Relaxed structures: In4BP2As3

In In4BP2As3, every P atom was replaced by N or Sb. Each began in the structure of In4BP2As3, and the atoms and the lattice relaxed within its symmetry.

In4BP2As3 (R3m), unstable to distortion according to a learned potential, relaxed in r2SCAN (VASP):
{"group": "R3m", "cell": {"a": 4.098, "c": 50.566}, "sites": [["As", "3a", 0, 0, 0.2022], ["As", "3a", 0, 0, 0.3954], ["As", "3a", 0, 0, 0.608], ["B", "3a", 0, 0, 0.9539], ["In", "3a", 0, 0, 0.1504], ["In", "3a", 0, 0, 0.3436], ["In", "3a", 0, 0, 0.556], ["In", "3a", 0, 0, 0.749], ["P", "3a", 0, 0, 0.7991], ["P", "3a", 0, 0, 0.9923]]}

In4BP2As3 (R3m), unstable to distortion according to a learned potential, relaxed in PBEsol (VASP):
{"group": "R3m", "cell": {"a": 4.074, "c": 50.452}, "sites": [["As", "3a", 0, 0, 0.2022], ["As", "3a", 0, 0, 0.3952], ["As", "3a", 0, 0, 0.6083], ["B", "3a", 0, 0, 0.9537], ["In", "3a", 0, 0, 0.1505], ["In", "3a", 0, 0, 0.3436], ["In", "3a", 0, 0, 0.5562], ["In", "3a", 0, 0, 0.7491], ["P", "3a", 0, 0, 0.7991], ["P", "3a", 0, 0, 0.9921]]}

In4BN2As3 (R3m), relaxed in PBEsol (VASP):
{"group": "R3m", "cell": {"a": 3.763, "c": 48.454}, "sites": [["As", "3a", 0, 0, 0.3874], ["As", "3a", 0, 0, 0.6068], ["As", "3a", 0, 0, 0.8018], ["B", "3a", 0, 0, 0.0388], ["In", "3a", 0, 0, 0.2466], ["In", "3a", 0, 0, 0.441], ["In", "3a", 0, 0, 0.6609], ["In", "3a", 0, 0, 0.8566], ["N", "3a", 0, 0, 0.0078], ["N", "3a", 0, 0, 0.2022]]}

In4BSb2As3 (R3m), unstable to distortion according to a learned potential, relaxed in r2SCAN (VASP):
{"group": "R3m", "cell": {"a": 4.296, "c": 53.068}, "sites": [["As", "3a", 0, 0, 0.2047], ["As", "3a", 0, 0, 0.3962], ["As", "3a", 0, 0, 0.605], ["B", "3a", 0, 0, 0.9487], ["In", "3a", 0, 0, 0.1555], ["In", "3a", 0, 0, 0.3468], ["In", "3a", 0, 0, 0.5553], ["In", "3a", 0, 0, 0.7467], ["Sb", "3a", 0, 0, 0.7997], ["Sb", "3a", 0, 0, 0.9914]]}

In4BSb2As3 (R3m), unstable to distortion according to a learned potential, relaxed in PBEsol (VASP):
{"group": "R3m", "cell": {"a": 4.261, "c": 52.987}, "sites": [["As", "3a", 0, 0, 0.3946], ["As", "3a", 0, 0, 0.6039], ["As", "3a", 0, 0, 0.7952], ["B", "3a", 0, 0, 0.0518], ["In", "3a", 0, 0, 0.2533], ["In", "3a", 0, 0, 0.4443], ["In", "3a", 0, 0, 0.6532], ["In", "3a", 0, 0, 0.8442], ["Sb", "3a", 0, 0, 0.0091], ["Sb", "3a", 0, 0, 0.2004]]}
